Relaxed structures: Ba2ZrTiO6

One point defect at a time was put into Ba2ZrTiO6: O vacancy; Ba vacancy; O interstitial. The perfect cell has 30 atoms. Its lattice was held, and the atoms relaxed.

A neutral O vacancy in Ba2ZrTiO6 (Fm-3m), 30-atom cell, spin-polarized, relaxed in PBE (VASP):
{"group": "Fmm2", "cell": {"a": 8.242, "b": 24.725, "c": 8.242}, "sites": [["Ba", "8b", 0.25, 0.25, 0.4167], ["Ba", "16e", 0.2494, 0.0861, 0.9164], ["O", "4a", 0, 0, 0.4116], ["O", "8c", 0, 0.0795, 0.1546], ["O", "8c", 0, 0.084, 0.677], ["O", "8c", 0, 0.1644, 0.4228], ["O", "8c", 0, 0.1674, 0.9102], ["O", "8c", 0, 0.2478, 0.6662], ["O", "8d", 0.2439, 0, 0.1671], ["O", "16e", 0.2437, 0.1663, 0.6666], ["Ti", "4a", 0, 0, 0.1793], ["Ti", "8c", 0, 0.1672, 0.668], ["Zr", "4a", 0, 0, 0.6561], ["Zr", "8c", 0, 0.167, 0.1658]]}

A neutral Ba vacancy in Ba2ZrTiO6 (Fm-3m), 30-atom cell, spin-polarized, relaxed in PBE (VASP):
{"group": "I-4m2", "cell": {"a": 5.828, "c": 24.725}, "sites": [["Ba", "2c", 0, 0.5, 0.25], ["Ba", "4f", 0, 0.5, 0.0831], ["Ba", "4f", 0, 0.5, 0.5868], ["O", "4e", 0, 0, 0.0811], ["O", "4e", 0, 0, 0.2536], ["O", "4e", 0, 0, 0.4152], ["O", "8g", 0.2424, 0.2424, 0], ["O", "16j", 0.2373, 0.2485, 0.3355], ["Ti", "2a", 0, 0, 0], ["Ti", "4e", 0, 0, 0.3305], ["Zr", "2b", 0, 0, 0.5], ["Zr", "4e", 0, 0, 0.1699]]}

A neutral O interstitial in Ba2ZrTiO6 (Fm-3m), 30-atom cell, relaxed in PBE (VASP):
31
Lattice="0 -4.1208 -4.1208 0 -4.1208 4.1208 -12.3624 0 4.1208" pbc="T T T"
O -4.173 -4.054 -2.094
O -1.954 -4.054 -0.154
O -4.08 -6.167 0.011
Ti -8.133 -4.054 0.018
O -6.174 -4.054 0.008
Zr -4.059 -4.054 0.016
O -4.08 -1.942 0.011
O -10.149 -4.054 0.11
O -8.089 -4.054 1.994
Ba -2.105 -6.21 2.057
Ba -10.115 -6.053 2.053
Ba -6.102 -6.118 2.073
O -12.276 -4.054 2.105
O -4.019 -4.054 2.128
Ba -10.115 -2.056 2.053
Ba -6.102 -1.991 2.073
Ba -2.105 -1.899 2.057
O -0.733 -4.054 2.23
O -10.242 -4.054 3.948
Ti -12.285 -4.054 3.988
Zr -12.245 -8.175 4.143
O -8.154 -6.175 4.118
O -12.295 -6.051 4.12
Zr -8.141 -4.054 4.13
O -6.06 -4.054 4.108
Ti -4.04 -4.054 4.135
O -12.295 -2.058 4.12
O -8.154 -1.934 4.118
O -2.122 -4.054 4.316
O -11.677 -4.054 6.005
O -8.19 -4.054 6.236
